Relaxed structures: C

Films of C with (110) faces were cut to different thicknesses. Hydrogen caps every broken bond. The in-plane lattice was held at the bulk's, and all atoms relaxed.

C (Fd-3m), relaxed in BLYP (SIESTA):
{"group": "Fd-3m", "origin": 2, "cell": {"a": 3.635}, "sites": [["C", "8a", 0.125, 0.125, 0.125]]}

The (110) surface of C (Fd-3m), 3.8 Å film, hydrogen-capped, relaxed in BLYP (SIESTA):
10
Lattice="2.5704 0 0 0 3.6351 0 0 0 17.3426" pbc="T T F"
H 0 1.497 6.472
H 1.285 3.047 6.472
C 1.285 0.019 7.411
C 0 0.89 7.411
C 0 1.824 8.671
C 1.285 2.72 8.671
C 1.285 0.019 9.932
C 0 0.89 9.932
H 0 1.497 10.871
H 1.285 3.047 10.871

The (110) surface of C (Fd-3m), 5.0 Å film, hydrogen-capped, relaxed in r2SCAN (VASP):
12
Lattice="2.5196 0 0 0 3.5633 0 0 0 18.5994" pbc="T T F"
H 0 1.469 6.519
H 1.26 2.985 6.519
C 1.26 0.018 7.435
C 0 0.872 7.435
C 0 1.784 8.667
C 1.26 2.67 8.667
C 1.26 0.002 9.932
C 0 0.888 9.932
C 0 1.8 11.165
C 1.26 2.654 11.165
H 0 1.203 12.081
H 1.26 3.251 12.081

The (110) surface of C (Fd-3m), 5.0 Å film, hydrogen-capped, relaxed in PBE (GPAW):
12
Lattice="2.523 0 0 0 3.5681 0 0 0 18.5994" pbc="T T F"
H 0 1.474 6.508
H 1.261 2.986 6.508
C 1.261 0.019 7.429
C 0 0.873 7.429
C 0 1.786 8.665
C 1.261 2.674 8.665
C 1.261 0.002 9.934
C 0 0.89 9.934
C 0 1.803 11.17
C 1.261 2.657 11.17
H 0 1.202 12.092
H 1.261 3.258 12.092

The (110) surface of C (Fd-3m), 5.0 Å film, hydrogen-capped, relaxed in BLYP (SIESTA):
12
Lattice="2.5704 0 0 0 3.6351 0 0 0 18.5994" pbc="T T F"
H 0 1.497 6.458
H 1.285 3.047 6.458
C 1.285 0.02 7.397
C 0 0.889 7.397
C 0 1.82 8.654
C 1.285 2.724 8.654
C 1.285 0.003 9.946
C 0 0.906 9.946
C 0 1.837 11.202
C 1.285 2.707 11.202
H 0 1.23 12.141
H 1.285 3.314 12.141

The (110) surface of C (Fd-3m), 6.3 Å film, hydrogen-capped, relaxed in r2SCAN (VASP):
14
Lattice="2.5196 0 0 0 3.5633 0 0 0 19.8562" pbc="T T F"
H 0 1.469 6.517
H 1.26 2.985 6.517
C 1.26 0.018 7.433
C 0 0.872 7.433
C 0 1.785 8.666
C 1.26 2.67 8.666
C 0 0.892 9.928
C 1.26 3.562 9.928
C 0 1.785 11.191
C 1.26 2.67 11.191
C 1.26 0.018 12.423
C 0 0.872 12.423
H 0 1.469 13.339
H 1.26 2.985 13.339

The (110) surface of C (Fd-3m), 6.3 Å film, hydrogen-capped, relaxed in BLYP (SIESTA):
14
Lattice="2.5704 0 0 0 3.6351 0 0 0 19.8562" pbc="T T F"
H 0 1.496 6.444
H 1.285 3.048 6.444
C 1.285 0.02 7.383
C 0 0.889 7.383
C 0 1.821 8.639
C 1.285 2.723 8.639
C 0 0.91 9.928
C 1.285 3.634 9.928
C 0 1.821 11.217
C 1.285 2.723 11.217
C 1.285 0.02 12.473
C 0 0.889 12.473
H 0 1.496 13.412
H 1.285 3.048 13.412

The (110) surface of C (Fd-3m), 7.5 Å film, hydrogen-capped, relaxed in r2SCAN (VASP):
16
Lattice="2.5196 0 0 0 3.5633 0 0 0 21.113" pbc="T T F"
H 0 1.469 6.515
H 1.26 2.985 6.515
C 1.26 0.018 7.432
C 0 0.872 7.432
C 0 1.785 8.664
C 1.26 2.669 8.664
C 0 0.891 9.927
C 1.26 3.563 9.927
C 0 1.781 11.186
C 1.26 2.673 11.186
C 1.26 0.003 12.449
C 0 0.888 12.449
C 0 1.8 13.681
C 1.26 2.654 13.681
H 0 1.203 14.598
H 1.26 3.251 14.598

The (110) surface of C (Fd-3m), 7.5 Å film, hydrogen-capped, relaxed in PBE (GPAW):
16
Lattice="2.523 0 0 0 3.5681 0 0 0 21.113" pbc="T T F"
H 0 1.474 6.501
H 1.261 2.986 6.501
C 1.261 0.019 7.423
C 0 0.873 7.423
C 0 1.787 8.659
C 1.261 2.673 8.659
C 0 0.893 9.925
C 1.261 3.567 9.925
C 0 1.783 11.188
C 1.261 2.677 11.188
C 1.261 0.003 12.454
C 0 0.889 12.454
C 0 1.803 13.69
C 1.261 2.657 13.69
H 0 1.202 14.612
H 1.261 3.258 14.612

The (110) surface of C (Fd-3m), 7.5 Å film, hydrogen-capped, relaxed in BLYP (SIESTA):
16
Lattice="2.5704 0 0 0 3.6351 0 0 0 21.113" pbc="T T F"
H 0 1.496 6.43
H 1.285 3.048 6.43
C 1.285 0.02 7.369
C 0 0.889 7.369
C 0 1.821 8.625
C 1.285 2.723 8.625
C 0 0.909 9.914
C 1.285 3.635 9.914
C 0 1.817 11.199
C 1.285 2.727 11.199
C 1.285 0.003 12.488
C 0 0.906 12.488
C 0 1.837 13.744
C 1.285 2.707 13.744
H 0 1.23 14.683
H 1.285 3.314 14.683
